Crystal record: CrCu5P (P4/mmm)

CrCu5P was built from CrPd5P (P4/mmm) by replacing Pd by Cu.

We optimised the atoms and lattice with plane-wave PBEsol in VASP, keeping the symmetry. For comparison we relaxed it with the machine-learned potential MACE-MPA-0.

Computing times, on virtual CPUs of a shared AMD EPYC server
Method | k-points | One run
PBEsol (VASP) | 10×10×6 | not given
OFR2 (VASP) | 10×10×6 | not given
r2SCAN (GPAW) | 10×10×6 | 6.6 min on 8 CPUs
MACE-MPA-0 | n/a | under 1 s on 1 CPU
PBEsol+DMFT (w2dynamics) | 12×12×6 | not given
One run is the wall time to compute the 7-atom cell from scratch, at fixed geometry with those k-points, plus any analysis of its bands, orbitals and charges, which differs between methods. DMFT's k-points and times are for primitive cells, which can have fewer atoms, and one run covers its bands and all the iterations of its loop.

In a related crystal, the magnetocrystalline anisotropy (positive for an easy axis) still moved with levels on about a quarter more k-points along each axis than its usual fine mesh. The formation energy's elemental references include orthorhombic P. The anisotropy is the energy with the spins across an axis, as a mean over such directions, less that with them along it. Here that axis is the crystal's main axis of symmetry. It is the spin-orbit part alone, with no dipolar or shape energy, for a perfectly ordered crystal at 0 K, from the magnetic force theorem on a finer k-mesh than the one listed (in the first method, 17×17×10). In tests on 17 metals, PBEsol gave the measured sign for 16, but came within a factor of two for only 10. Bulk CrCu5P was computed with parallel spins. At its relaxed geometry under PBEsol, one antiparallel start ends about 125 meV per magnetic atom lower, so the moment, gap and stability given are not the ground state's.

The crystal is tetragonal (P4/mmm). Its primitive cell in fractional coordinates:
a, b, c = 3.767, 3.767, 6.297 Å; α, β, γ = 90°, 90°, 90°
P 0.5 0.5 0.5
Cr 0 0 0
Cu 0.5 0.5 0
Cu 0 0.5 0.2847
Cu 0 0.5 0.7153
Cu 0.5 0 0.2847
Cu 0.5 0 0.7153

Formation energy (eV/atom): PBEsol gives 0.187, MACE-MPA-0 gives 0.154
Spin moment per atom (μB): PBEsol gives 0.59
Volume per atom (Å³): PBEsol gives 12.77, MACE-MPA-0 gives 13.37
Magnetocrystalline anisotropy (positive for an easy axis), in meV/atom: PBEsol gives −0.012

It has no band gap in PBEsol, and the states at the Fermi level are mainly Cr d and Cu d. Dynamical mean-field theory (PBEsol+DMFT in w2dynamics; U = 4.5 eV and J = 0.7 eV on Cr d; a static U of 2 eV on P p) describes the paramagnet at 600 K. Such results depend on U and J, and some true Mott insulators stay metals. The paramagnet is a metal whose carriers scatter off the localised d electrons of Cr, so no mass enhancement is given. It has unscreened d moments of up to 4.3 μB.

At 0 K, MACE-MPA-0 finds no imaginary vibration in a supercell of 56 atoms. In PBEsol it is unstable against its elements.